Relaxed structures: BiF3

In BiF3, every Bi atom was replaced by In or Sb. Each began in the structure of BiF3, and the atoms and the lattice relaxed within its symmetry.

InF3 (Pnma), unstable to distortion according to a learned potential, relaxed in PBEsol (VASP):
{"group": "Pnma", "cell": {"a": 5.649, "b": 6.851, "c": 4.766}, "sites": [["F", "4c", 0.0376, 0.25, 0.8539], ["F", "8d", 0.1601, 0.0688, 0.332], ["In", "4c", 0.1317, 0.75, 0.5384]]}

SbF3 (Pnma), relaxed in PBEsol (VASP):
{"group": "Pnma", "cell": {"a": 7.82, "b": 7.265, "c": 4.294}, "sites": [["F", "4c", 0.0054, 0.25, 0.9053], ["F", "8d", 0.1394, 0.0712, 0.4095], ["Sb", "4c", 0.0548, 0.75, 0.5556]]}

InF3 (Pnma), held on the lattice of BiF3, relaxed in PBEsol (VASP):
{"group": "Pnma", "cell": {"a": 6.754, "b": 7.171, "c": 4.393}, "sites": [["F", "4c", 0.0378, 0.75, 0.2499], ["F", "8d", 0.1756, 0.076, 0.2501], ["In", "4c", 0.0749, 0.75, 0.7499]]}
